Relaxed structures: LiAgGa2S4

In LiAgGa2S4, one Ga atom in 8 was replaced by Zn, Ge or Sn. All runs used one cell of 32 atoms, in which the atoms and the lattice relaxed.

LiAgGa2S4 (I-42m), relaxed in r2SCAN (VASP):
{"group": "I-42m", "cell": {"a": 5.27, "c": 11.837}, "sites": [["Ag", "2b", 0, 0, 0.5], ["Ga", "4d", 0, 0.5, 0.25], ["Li", "2a", 0, 0, 0], ["S", "8i", 0.24, 0.24, 0.1367]]}

Zn substituting for Ga in LiAgGa2S4 (I-42m), 1 in 8, spin-polarized, relaxed in r2SCAN (VASP):
{"group": "I-4", "cell": {"a": 7.441, "c": 23.733}, "sites": [["Ag", "8g", 0.2468, 0.7512, 0.6277], ["Ga", "2a", 0, 0, 0], ["Ga", "2b", 0, 0, 0.5], ["Ga", "2d", 0, 0.5, 0.75], ["Ga", "4e", 0, 0, 0.2534], ["Ga", "4f", 0, 0.5, 0.001], ["Li", "8g", 0.2494, 0.2496, 0.6241], ["S", "8g", 0.0064, 0.2488, 0.0573], ["S", "8g", 0.0081, 0.2514, 0.5562], ["S", "8g", 0.0114, 0.7516, 0.806], ["S", "8g", 0.0137, 0.7518, 0.308], ["Zn", "2c", 0, 0.5, 0.25]]}

Zn substituting for Ga in LiAgGa2S4 (I-42m), 1 in 8, spin-polarized, relaxed in PBEsol (VASP):
{"group": "I-4", "cell": {"a": 7.396, "c": 23.525}, "sites": [["Ag", "8g", 0.2474, 0.7508, 0.6273], ["Ga", "2a", 0, 0, 0], ["Ga", "2b", 0, 0, 0.5], ["Ga", "2d", 0, 0.5, 0.75], ["Ga", "4e", 0, 0, 0.2534], ["Ga", "4f", 0, 0.5, 0.0012], ["Li", "8g", 0.2474, 0.2497, 0.6242], ["S", "8g", 0.0061, 0.2486, 0.0582], ["S", "8g", 0.0063, 0.2515, 0.5568], ["S", "8g", 0.0101, 0.7518, 0.8068], ["S", "8g", 0.0121, 0.7509, 0.3086], ["Zn", "2c", 0, 0.5, 0.25]]}

Ge substituting for Ga in LiAgGa2S4 (I-42m), 1 in 8, spin-polarized, relaxed in r2SCAN (VASP):
{"group": "I-4", "cell": {"a": 7.505, "c": 23.621}, "sites": [["Ag", "8g", 0.245, 0.2499, 0.8753], ["Ga", "2a", 0, 0, 0], ["Ga", "2b", 0, 0, 0.5], ["Ga", "2d", 0, 0.5, 0.75], ["Ga", "4e", 0, 0, 0.2504], ["Ga", "4f", 0, 0.5, 0.0011], ["Ge", "2c", 0, 0.5, 0.25], ["Li", "8g", 0.2457, 0.2505, 0.624], ["S", "8g", 0.0079, 0.7586, 0.3087], ["S", "8g", 0.0082, 0.2513, 0.5558], ["S", "8g", 0.0107, 0.2489, 0.0571], ["S", "8g", 0.0119, 0.7504, 0.8063]]}

Ge substituting for Ga in LiAgGa2S4 (I-42m), 1 in 8, spin-polarized, relaxed in PBEsol (VASP):
{"group": "I-4", "cell": {"a": 7.47, "c": 23.361}, "sites": [["Ag", "8g", 0.2464, 0.25, 0.8756], ["Ga", "2a", 0, 0, 0], ["Ga", "2b", 0, 0, 0.5], ["Ga", "2d", 0, 0.5, 0.75], ["Ga", "4e", 0, 0, 0.2503], ["Ga", "4f", 0, 0.5, 0.001], ["Ge", "2c", 0, 0.5, 0.25], ["Li", "8g", 0.2469, 0.2525, 0.6245], ["S", "8g", 0.007, 0.7585, 0.3095], ["S", "8g", 0.0079, 0.2512, 0.5568], ["S", "8g", 0.0092, 0.7504, 0.8071], ["S", "8g", 0.0097, 0.2489, 0.0579]]}

Sn substituting for Ga in LiAgGa2S4 (I-42m), 1 in 8, spin-polarized, relaxed in r2SCAN (VASP):
{"group": "I-4", "cell": {"a": 7.555, "c": 23.651}, "sites": [["Ag", "8g", 0.235, 0.2524, 0.8768], ["Ga", "2a", 0, 0, 0], ["Ga", "2b", 0, 0, 0.5], ["Ga", "2d", 0, 0.5, 0.75], ["Ga", "4e", 0, 0, 0.2535], ["Ga", "4f", 0, 0.5, 0.0025], ["Li", "8g", 0.24, 0.7452, 0.8765], ["S", "8g", 0.0082, 0.7708, 0.3148], ["S", "8g", 0.0094, 0.2534, 0.5546], ["S", "8g", 0.0106, 0.2471, 0.0574], ["S", "8g", 0.0108, 0.7534, 0.8045], ["Sn", "2c", 0, 0.5, 0.25]]}

Sn substituting for Ga in LiAgGa2S4 (I-42m), 1 in 8, spin-polarized, relaxed in PBEsol (VASP):
{"group": "I-4", "cell": {"a": 7.517, "c": 23.396}, "sites": [["Ag", "8g", 0.2364, 0.2517, 0.8766], ["Ga", "2a", 0, 0, 0], ["Ga", "2b", 0, 0, 0.5], ["Ga", "2d", 0, 0.5, 0.75], ["Ga", "4e", 0, 0, 0.2533], ["Ga", "4f", 0, 0.5, 0.0027], ["Li", "8g", 0.2385, 0.7437, 0.8768], ["S", "8g", 0.0071, 0.2537, 0.5553], ["S", "8g", 0.0077, 0.7709, 0.3157], ["S", "8g", 0.0092, 0.7532, 0.8054], ["S", "8g", 0.0099, 0.2468, 0.0584], ["Sn", "2c", 0, 0.5, 0.25]]}
